Relaxed structures: Cu2GeSSe2

Superlattices of Cu2GeSSe2 and Cu2GeTeSe2 were built with (001) interfaces. Each has n planes of S and then n of Te, and n was varied. Indices refer to the conventional cell of the ordered crystal (Cmc21). Each stands free: its atoms and lattice relaxed, so the two kinds of layer share one in-plane lattice. The two pure crystals are given unstrained, in the same structure.

Cu2GeSSe2 (Cmc21), relaxed in PBEsol (VASP):
{"group": "Cmc2_1", "cell": {"a": 11.515, "b": 6.618, "c": 6.314}, "sites": [["Cu", "8b", 0.1551, 0.1744, 0.9996], ["Ge", "4a", 0, 0.3333, 0.5083], ["S", "4a", 0, 0.3339, 0.1303], ["Se", "8b", 0.1699, 0.1664, 0.624]]}

Cu2GeSSe2 (Cmc21), relaxed in N12 (VASP):
{"group": "Cmc2_1", "cell": {"a": 11.55, "b": 6.646, "c": 6.312}, "sites": [["Cu", "8b", 0.1544, 0.1737, 0.9992], ["Ge", "4a", 0, 0.3338, 0.51], ["S", "4a", 0, 0.3395, 0.1343], ["Se", "8b", 0.1681, 0.1689, 0.6215]]}

Cu2GeSSe2 (Cmc21), relaxed in rSCAN (GPAW):
{"group": "Cmc2_1", "cell": {"a": 11.588, "b": 6.665, "c": 6.351}, "sites": [["Cu", "8b", 0.1547, 0.1738, 0.9995], ["Ge", "4a", 0, 0.3342, 0.5087], ["S", "4a", 0, 0.337, 0.133], ["Se", "8b", 0.1679, 0.1693, 0.6225]]}

Cu4Ge2TeSSe4 (Cm), 1 + 1 superlattice, relaxed in PBEsol (VASP):
{"group": "Cm", "cell": {"a": 6.78, "b": 11.689, "c": 6.48, "beta": 90.4}, "sites": [["Cu", "4b", 0.1553, 0.1769, 0.9858], ["Cu", "4b", 0.3292, 0.3452, 0.5015], ["Ge", "2a", 0.1894, 0.5, 0.0026], ["Ge", "2a", 0.3394, 0, 0.5326], ["S", "2a", 0.1774, 0.5, 0.6346], ["Se", "4b", 0.1664, 0.1727, 0.6216], ["Se", "4b", 0.3355, 0.3305, 0.1307], ["Te", "2a", 0.3212, 0, 0.1225]]}

Cu4Ge2TeSSe4 (Cm), 1 + 1 superlattice, relaxed in N12 (VASP):
{"group": "Cm", "cell": {"a": 6.807, "b": 11.73, "c": 6.492, "beta": 90.58}, "sites": [["Cu", "4b", 0.1558, 0.1765, 0.9864], ["Cu", "4b", 0.3301, 0.3457, 0.5018], ["Ge", "2a", 0.1872, 0.5, 0.0033], ["Ge", "2a", 0.3392, 0, 0.532], ["S", "2a", 0.1707, 0.5, 0.6382], ["Se", "4b", 0.1699, 0.1702, 0.6206], ["Se", "4b", 0.3339, 0.3327, 0.128], ["Te", "2a", 0.3237, 0, 0.1244]]}

Cu4Ge2TeSSe4 (Cm), 1 + 1 superlattice, relaxed in rSCAN (GPAW):
{"group": "Cm", "cell": {"a": 6.829, "b": 11.759, "c": 6.525, "beta": 90.48}, "sites": [["Cu", "4b", 0.1563, 0.1756, 0.9866], ["Cu", "4b", 0.3293, 0.3455, 0.5011], ["Ge", "2a", 0.1876, 0.5, 0.0028], ["Ge", "2a", 0.339, 0, 0.5319], ["S", "2a", 0.1727, 0.5, 0.637], ["Se", "4b", 0.169, 0.1704, 0.6214], ["Se", "4b", 0.3337, 0.3326, 0.128], ["Te", "2a", 0.3242, 0, 0.1254]]}

Cu4Ge2TeSSe4 (Cm), 2 + 2 superlattice, relaxed in r2SCAN (VASP):
{"group": "Cm", "cell": {"a": 6.828, "b": 11.76, "c": 13.039, "beta": 90.01}, "sites": [["Cu", "4b", 0.1584, 0.1765, 0.7573], ["Cu", "4b", 0.1709, 0.1529, 0.2488], ["Cu", "4b", 0.3243, 0.3438, 0.493], ["Cu", "4b", 0.3467, 0.3258, 0.0141], ["Ge", "2a", 0.1624, 0.5, 0.2441], ["Ge", "2a", 0.191, 0.5, 0.7369], ["Ge", "2a", 0.3174, 0, 0.9989], ["Ge", "2a", 0.3304, 0, 0.4828], ["S", "2a", 0.1607, 0.5, 0.4284], ["S", "2a", 0.3297, 0, 0.1829], ["Se", "4b", 0.1652, 0.1679, 0.4328], ["Se", "4b", 0.1678, 0.1707, 0.9423], ["Se", "4b", 0.3294, 0.3306, 0.1957], ["Se", "4b", 0.3373, 0.33, 0.6802], ["Te", "2a", 0.1852, 0.5, 0.9404], ["Te", "2a", 0.3232, 0, 0.6859]]}

Cu4Ge2TeSSe4 (Cm), 2 + 2 superlattice, relaxed in PBEsol (VASP):
{"group": "Cm", "cell": {"a": 6.78, "b": 11.692, "c": 12.96, "beta": 90.04}, "sites": [["Cu", "4b", 0.1544, 0.1749, 0.9855], ["Cu", "4b", 0.1754, 0.1564, 0.5072], ["Cu", "4b", 0.3279, 0.347, 0.7507], ["Cu", "4b", 0.3426, 0.3227, 0.2432], ["Ge", "2a", 0.1684, 0.5, 0.5169], ["Ge", "2a", 0.1856, 0.5, 0.0014], ["Ge", "2a", 0.308, 0, 0.2628], ["Ge", "2a", 0.3362, 0, 0.7562], ["S", "2a", 0.173, 0.5, 0.8165], ["S", "2a", 0.3343, 0, 0.5704], ["Se", "4b", 0.1615, 0.1717, 0.321], ["Se", "4b", 0.1669, 0.1716, 0.8043], ["Se", "4b", 0.3355, 0.3272, 0.0591], ["Se", "4b", 0.3363, 0.3303, 0.5672], ["Te", "2a", 0.1794, 0.5, 0.3127], ["Te", "2a", 0.3139, 0, 0.0583]]}

Cu4Ge2TeSSe4 (Cm), 2 + 2 superlattice, relaxed in rSCAN (GPAW):
{"group": "Cm", "cell": {"a": 6.832, "b": 11.764, "c": 13.045, "beta": 90.01}, "sites": [["Cu", "4b", 0.1538, 0.1737, 0.9863], ["Cu", "4b", 0.1759, 0.1558, 0.5067], ["Cu", "4b", 0.3288, 0.347, 0.751], ["Cu", "4b", 0.341, 0.3239, 0.243], ["Ge", "2a", 0.1698, 0.5, 0.5171], ["Ge", "2a", 0.182, 0.5, 0.001], ["Ge", "2a", 0.31, 0, 0.2629], ["Ge", "2a", 0.3375, 0, 0.756], ["S", "2a", 0.1694, 0.5, 0.8172], ["S", "2a", 0.34, 0, 0.5718], ["Se", "4b", 0.163, 0.1696, 0.3195], ["Se", "4b", 0.1707, 0.1691, 0.8044], ["Se", "4b", 0.3318, 0.3297, 0.0577], ["Se", "4b", 0.3347, 0.3323, 0.567], ["Te", "2a", 0.1765, 0.5, 0.3145], ["Te", "2a", 0.3155, 0, 0.0598]]}

Cu2GeTeSe2 (Cmc21), relaxed in N12 (VASP):
{"group": "Cmc2_1", "cell": {"a": 11.87, "b": 6.968, "c": 6.665}, "sites": [["Cu", "8b", 0.1753, 0.1579, 0.0126], ["Ge", "4a", 0, 0.3115, 0.4709], ["Se", "8b", 0.1706, 0.1617, 0.374], ["Te", "4a", 0, 0.3227, 0.8702]]}

Cu2GeTeSe2 (Cmc21), relaxed in rSCAN (GPAW):
{"group": "Cmc2_1", "cell": {"a": 11.914, "b": 6.988, "c": 6.69}, "sites": [["Cu", "8b", 0.1747, 0.1581, 0.0121], ["Ge", "4a", 0, 0.3114, 0.4718], ["Se", "8b", 0.1708, 0.162, 0.3737], ["Te", "4a", 0, 0.3221, 0.8709]]}
